HfZrTa4Nb2C8 (Fmm2)

HfZrTa4Nb2C8 was modelled from ZrTa2NbC4 (Pmm2; itself made from TaC by substitution) by replacing 50% of the Zr by Hf in an ordered pattern.

The geometry is from r2SCAN (VASP, 520 eV cutoff) under symmetry constraints. Values from PBEsol (VASP) and the machine-learned potential MACE-MPA-0 follow a separate relaxation.

Computing times, on virtual CPUs of a shared Intel Xeon server
Method | k-points | One run
r2SCAN (VASP) | 7×7×7 | not given
r2SCAN (GPAW) | 7×7×7 | 11 min on 8 CPUs
PBEsol (VASP) | 7×7×7 | not given
TPSS (VASP) | 7×7×7 | not given
MACE-MPA-0 | n/a | under 1 s on 1 CPU
One run is the wall time to compute the 16-atom cell from scratch, at fixed geometry with those k-points, plus any analysis of its bands, orbitals and charges, which differs between methods.

The formation energy's elemental references include diamond-cubic C. The density of states is a broadened average over interpolated bands, and can be 20% or more from the value at the Fermi level itself. The k-mesh alone can make changes of about 3% in the density of states, so its trend here is hardly resolved.

{"space_group": "Fmm2 (No. 42)", "abc_angstrom": [6.382, 9.038, 12.79], "angles": [90, 90, 90], "sites": [["C", "8c", 0, 0.2518, 0.2474], ["C", "8d", 0.252, 0, 0.3786], ["C", "8c", 0, 0.25, 0.0019], ["C", "8d", 0.2519, 0, 0.1214], ["Hf", "4a", 0, 0, 0.7508], ["Zr", "4a", 0, 0, 0.2509], ["Nb", "8b", 0.25, 0.25, 0.3771], ["Ta", "4a", 0, 0, 0.999], ["Ta", "4a", 0, 0, 0.4988], ["Ta", "8b", 0.25, 0.25, 0.1239]]}

Property | r2SCAN | PBEsol | MACE-MPA-0
Formation energy (eV/atom) | −0.836 | −0.757 | −0.726
Volume per atom (Å³) | 11.53 | 11.30 | 11.59
Bulk modulus (GPa) | n/a | n/a | 342
Density of states within 0.4 eV of E_F (states/eV per atom) | 0.29 | 0.30 | n/a

It has no band gap in r2SCAN, and the states at the Fermi level are mainly Ta d and Nb d.

At 0 K, MACE-MPA-0 finds no imaginary vibration in a supercell of 64 atoms.